Relaxed structures: SrY2O4

In SrY2O4, one Sr atom in 4 was replaced by Na or K. All runs used one cell of 28 atoms, in which the atoms and the lattice relaxed.

SrY2O4 (I41/amd), relaxed in r2SCAN (our DFT code):
{"group": "I4_1/amd", "origin": 2, "cell": {"a": 6.915, "c": 9.779}, "sites": [["O", "16h", 0, 0.0339, 0.7669], ["Sr", "4b", 0, 0.25, 0.375], ["Y", "8c", 0, 0, 0]]}

SrY2O4 (started in I41/amd), relaxed in PBEsol (Quantum ESPRESSO):
{"group": "Fd-3m", "origin": 2, "cell": {"a": 9.715}, "sites": [["O", "32e", 0.0168, 0.0168, 0.2332], ["Sr", "8b", 0.125, 0.125, 0.625], ["Y", "16c", 0, 0, 0]]}

Na substituting for Sr in SrY2O4 (I41/amd), 1 in 4, spin-polarized, relaxed in r2SCAN (our DFT code):
{"group": "P-4m2", "cell": {"a": 6.897, "c": 9.766}, "sites": [["Na", "1d", 0, 0, 0.5], ["O", "4j", 0, 0.2178, 0.8933], ["O", "4j", 0, 0.2846, 0.3583], ["O", "4k", 0.2164, 0.5, 0.1426], ["O", "4k", 0.2862, 0.5, 0.609], ["Sr", "1b", 0.5, 0.5, 0], ["Sr", "2g", 0, 0.5, 0.7473], ["Y", "4j", 0, 0.2488, 0.1275], ["Y", "4k", 0.2471, 0.5, 0.3765]]}

Na substituting for Sr in SrY2O4 (I41/amd), 1 in 4, spin-polarized, relaxed in PBEsol (Quantum ESPRESSO):
{"group": "P-4m2", "cell": {"a": 6.856, "c": 9.703}, "sites": [["Na", "1d", 0, 0, 0.5], ["O", "4j", 0, 0.2179, 0.893], ["O", "4j", 0, 0.2852, 0.3577], ["O", "4k", 0.2167, 0.5, 0.1421], ["O", "4k", 0.2857, 0.5, 0.6091], ["Sr", "1b", 0.5, 0.5, 0], ["Sr", "2g", 0, 0.5, 0.7473], ["Y", "4j", 0, 0.2489, 0.1275], ["Y", "4k", 0.2471, 0.5, 0.3764]]}

K substituting for Sr in SrY2O4 (I41/amd), 1 in 4, spin-polarized, relaxed in r2SCAN (our DFT code):
{"group": "P-4m2", "cell": {"a": 6.947, "c": 9.816}, "sites": [["K", "1d", 0, 0, 0.5], ["O", "4j", 0, 0.2154, 0.8912], ["O", "4j", 0, 0.2975, 0.3522], ["O", "4k", 0.2168, 0.5, 0.1399], ["O", "4k", 0.2846, 0.5, 0.6079], ["Sr", "1b", 0.5, 0.5, 0], ["Sr", "2g", 0, 0.5, 0.748], ["Y", "4j", 0, 0.251, 0.1235], ["Y", "4k", 0.2521, 0.5, 0.3737]]}

K substituting for Sr in SrY2O4 (I41/amd), 1 in 4, spin-polarized, relaxed in PBEsol (Quantum ESPRESSO):
{"group": "P-4m2", "cell": {"a": 6.895, "c": 9.76}, "sites": [["K", "1d", 0, 0, 0.5], ["O", "4j", 0, 0.2161, 0.8915], ["O", "4j", 0, 0.2958, 0.3513], ["O", "4k", 0.2173, 0.5, 0.1398], ["O", "4k", 0.284, 0.5, 0.6078], ["Sr", "1b", 0.5, 0.5, 0], ["Sr", "2g", 0, 0.5, 0.7481], ["Y", "4j", 0, 0.2508, 0.1242], ["Y", "4k", 0.2504, 0.5, 0.374]]}
